Crystal record: VCu7 (Fm-3m)

This crystal was derived from CrCu7 (Fm-3m) by replacing Cr by V.

The geometry is from r2SCAN (our DFT code, 500 eV cutoff) under symmetry constraints. Values from the hybrid HSE06 (our DFT code) and PBEsol (our DFT code) follow a separate relaxation.

Computing times, on virtual CPUs of a shared AMD EPYC server
Method | k-points | One run
r2SCAN (our DFT code) | 9×9×9 | 56 s on 1 CPU
r2SCAN (GPAW) | 9×9×9 | not given
PBEsol (our DFT code) | 9×9×9 | 45 s on 1 CPU
MVS (VASP) | 9×9×9 | not given
r2SCAN+rVV10 (our DFT code) | 9×9×9 | 35 s on 1 CPU
HISS (our DFT code) | 7×7×7 | 38 s on 12 CPUs
HSE06 (our DFT code) | 7×7×7 | 42 s on 12 CPUs
PBEsol+DMFT (w2dynamics) | 14×14×14 | not given
One run is the wall time to compute the 8-atom cell from scratch, at fixed geometry with those k-points, plus any analysis of its bands, orbitals and charges, which differs between methods. DMFT's k-points and times are for primitive cells, which can have fewer atoms, and one run covers its bands and all the iterations of its loop.

r2SCAN tends to overstate a metal's moments. HSE06 tends to make a metal's bands too wide and its moments too large, so a GGA is often nearer to measurement. The density of states is a broadened average over interpolated bands, and can be 20% or more from the value at the Fermi level itself. Bulk VCu7 was computed with parallel spins. At its relaxed geometry under PBEsol, the lower of two antiparallel starts ends about 85 meV per magnetic atom higher, and no other order was tried.

Property | Method and value
Formation energy (eV/atom) | r2SCAN gives 0.110, HSE06 gives 0.058, PBEsol gives 0.154
Spin moment per atom (μB) | r2SCAN gives 0.38, HSE06 gives 0.37, PBEsol gives 0.35
Volume per atom (Å³) | r2SCAN gives 12.01, HSE06 gives 12.61, PBEsol gives 11.80
Bulk modulus (GPa) | HSE06 gives 119, PBEsol gives 159
Density of states at E_F (states/eV per atom) | r2SCAN gives 0.43, HSE06 gives 0.32, PBEsol gives 0.64
Shear modulus (GPa) | HSE06 gives 45, PBEsol gives 50

It has no band gap in r2SCAN, and the states at the Fermi level are mainly V d and Cu d. It has none in HISS or HSE06 either. Dynamical mean-field theory (PBEsol+DMFT in w2dynamics; U = 4.9 eV and J = 0.64 eV on V d) describes the paramagnet at 600 K. Such results depend on U and J. The paramagnet is a bad metal, in which d electrons of V scatter too strongly to form quasiparticles, so it has no mass enhancement. It has unscreened d moments of up to 2.9 μB.

At 0 K, PBEsol finds no imaginary vibration at the zone centre. In r2SCAN it is unstable against its elements.

The crystal is cubic (Fm-3m). Its primitive cell in fractional coordinates:
a, b, c = 5.142, 5.142, 5.142 Å; α, β, γ = 60°, 60°, 60°
V 0 0 0
Cu 0.5 0.5 0.5
Cu 0.5 0 0
Cu 0.5 0 0.5
Cu 0 0.5 0.5
Cu 0 0.5 0
Cu 0.5 0.5 0
Cu 0 0 0.5